Relaxed structures: InSbTe3

The amount of Pb in a sheet of InSbTe3 was varied, by putting it in place of one Sb atom in cells of 35 and 20 atoms. In each cell the atoms and the in-plane lattice relaxed.

Pb substituting for Sb in a sheet of InSbTe3, 14.3% Pb, relaxed in PBEsol (GPAW):
35
Lattice="-10.5379 3.6504 0 2.1076 -10.9513 0 0 0 20.1126" pbc="T T F"
Te -0.024 -9.709 6.506
Te -6.323 -6.084 6.515
Te -2.112 -6.09 6.507
Te -8.423 -2.434 6.507
Te -4.181 -2.425 6.506
Te -0.003 -2.427 6.507
Te -6.333 1.183 6.506
In -2.148 -8.519 8.008
In -8.44 -4.871 7.998
In -4.213 -4.857 7.998
In 0 -4.867 7.979
In -6.301 -1.252 8.008
In -2.088 -1.181 8.008
In -8.423 2.427 7.998
Te -4.198 -7.33 9.923
Te 0.012 -7.286 9.946
Te -2.101 -3.669 9.946
Te -6.306 -3.621 9.923
Te -8.449 0.003 9.946
Te -0.034 0 9.923
Te -4.215 0 9.95
Sb -0.003 -9.709 11.911
Sb -2.12 -6.068 11.908
Sb -8.438 -2.452 11.908
Sb -4.192 -2.443 11.911
Sb 0.02 -2.431 11.908
Sb -6.343 1.201 11.911
Pb -6.323 -6.084 12.032
Te -2.14 -8.527 13.599
Te 0 -4.867 13.578
Te -6.299 -1.24 13.599
Te -2.1 -1.185 13.599
Te -8.587 -4.775 13.688
Te -4.057 -4.778 13.688
Te -8.432 2.252 13.688

Pb substituting for Sb in a sheet of InSbTe3, 25% Pb, relaxed in PBEsol (GPAW):
20
Lattice="8.4154 0 0 -4.2077 7.2879 0 0 0 20.1126" pbc="T T F"
Te 2.104 1.215 6.463
Te 6.312 1.234 6.506
Te -0.017 4.849 6.506
Te 4.224 4.849 6.506
In 0.023 2.416 7.996
In 4.185 2.416 7.996
In -2.104 6.1 7.996
In 2.104 6.073 7.984
Te 2.104 3.679 9.907
Te 0.031 7.27 9.907
Te 4.177 7.27 9.907
Te -2.104 3.644 9.978
Pb 2.104 1.215 11.941
Sb 6.312 1.24 11.933
Sb -0.022 4.846 11.933
Sb 4.23 4.846 11.933
Te 2.104 6.073 13.632
Te -0.087 2.48 13.665
Te 4.295 2.48 13.665
Te -2.104 5.972 13.665
